Relaxed structures: In2O3

In In2O3, one In atom in 12 was replaced by Be, Er or Lu. All runs used one cell of 30 atoms, in which the atoms and the lattice relaxed.

Be substituting for In in In2O3 (R-3c), 1 in 12, spin-polarized, relaxed in r2SCAN (VASP):
30
Lattice="2.7163 4.7048 0 2.7163 -4.7048 0 0 0 -14.7934" pbc="T T T"
In 2.716 -1.568 -14.422
O 1.916 0.173 -13.52
O 4.325 1.573 -13.52
O 1.908 2.959 -13.52
In 0 0 -12.643
In 2.716 1.568 -11.97
O 3.819 0.004 -11.051
O 0.81 1.395 -11.051
O 3.52 3.306 -11.051
In 2.716 -1.568 -10.156
In 0 0 -9.505
O 1.918 -2.954 -8.581
O 4.316 -1.566 -8.581
O 1.915 -0.184 -8.581
In 2.716 1.568 -7.743
In 2.716 -1.568 -6.959
O 3.8 0.182 -6.202
O 0.973 1.323 -6.202
O 3.375 3.2 -6.202
Be 0 0 -6.086
In 2.716 1.568 -4.685
O 1.707 0.047 -3.612
O 4.538 1.455 -3.612
O 1.903 3.203 -3.612
In 2.716 -1.568 -2.72
In 0 0 -2.237
O 3.499 -2.996 -1.182
O 1.089 -1.532 -1.182
O 3.562 -0.177 -1.182
In 2.716 1.568 -0.33

Be substituting for In in In2O3 (R-3c), 1 in 12, spin-polarized, relaxed in PBEsol (VASP):
30
Lattice="2.7167 4.7054 0 2.7167 -4.7054 0 0 0 -14.7248" pbc="T T T"
In 2.717 -1.568 -14.351
O 1.918 0.179 -13.462
O 4.32 1.572 -13.462
O 1.912 2.955 -13.462
In 0 0 -12.587
In 2.717 1.568 -11.906
O 3.825 0.002 -11.001
O 0.806 1.392 -11.001
O 3.519 3.312 -11.001
In 2.717 -1.568 -10.107
In 0 0 -9.444
O 1.919 -2.95 -8.537
O 4.312 -1.569 -8.537
O 1.919 -0.187 -8.537
In 2.717 1.568 -7.695
In 2.717 -1.568 -6.91
O 3.798 0.183 -6.166
O 0.976 1.325 -6.166
O 3.376 3.198 -6.166
Be 0 0 -6.032
In 2.717 1.568 -4.645
O 1.698 0.031 -3.613
O 4.558 1.455 -3.613
O 1.895 3.22 -3.613
In 2.717 -1.568 -2.723
In 0 0 -2.248
O 3.494 -2.996 -1.181
O 1.092 -1.528 -1.181
O 3.565 -0.182 -1.181
In 2.717 1.568 -0.339

Lu substituting for In in In2O3 (R-3c), 1 in 12, relaxed in r2SCAN (VASP):
30
Lattice="2.7642 4.7878 0 2.7642 -4.7878 0 0 0 -14.6297" pbc="T T T"
In 2.764 -1.596 -14.27
O 1.945 0.177 -13.408
O 4.403 1.596 -13.408
O 1.945 3.015 -13.408
In 0 0 -12.547
In 2.764 1.596 -11.846
O 3.583 -3.366 -10.983
O 0.823 -1.42 -10.983
O 3.888 -0.002 -10.983
In 2.764 -1.596 -10.112
In 0 0 -9.429
O 1.943 -3.023 -8.55
O 4.41 -1.593 -8.55
O 1.939 -0.172 -8.55
In 2.764 1.596 -7.66
In 2.764 -1.596 -7
O 3.546 0.169 -6.106
O 1.138 1.632 -6.106
O 3.609 2.986 -6.106
Lu 0 0 -5.241
In 2.764 1.596 -4.514
O 1.941 -3.362 -3.636
O 1.646 0 -3.636
O 1.941 3.362 -3.636
In 2.764 -1.596 -2.761
In 0 0 -2.07
O 3.581 -3.018 -1.202
O 1.124 -1.592 -1.202
O 3.588 -0.177 -1.202
In 2.764 1.596 -0.342

Lu substituting for In in In2O3 (R-3c), 1 in 12, relaxed in PBEsol (VASP):
30
Lattice="2.763 4.7857 0 2.763 -4.7857 0 0 0 -14.5906" pbc="T T T"
In 2.763 -1.595 -14.229
O 1.946 0.181 -13.373
O 4.397 1.595 -13.373
O 1.946 3.01 -13.373
In 0 0 -12.517
In 2.763 1.595 -11.81
O 3.579 -3.368 -10.953
O 0.82 -1.415 -10.953
O 3.89 -0.003 -10.953
In 2.763 -1.595 -10.087
In 0 0 -9.398
O 1.944 -3.017 -8.525
O 4.404 -1.594 -8.525
O 1.941 -0.175 -8.525
In 2.763 1.595 -7.64
In 2.763 -1.595 -6.974
O 3.55 0.173 -6.088
O 1.138 1.625 -6.088
O 3.601 2.988 -6.088
Lu 0 0 -5.23
In 2.763 1.595 -4.497
O 1.946 -3.365 -3.63
O 4.704 -1.418 -3.63
O 1.639 -0.003 -3.63
In 2.763 -1.595 -2.759
In 0 0 -2.061
O 3.578 -3.013 -1.201
O 1.128 -1.592 -1.201
O 3.583 -0.18 -1.201
In 2.763 1.595 -0.346
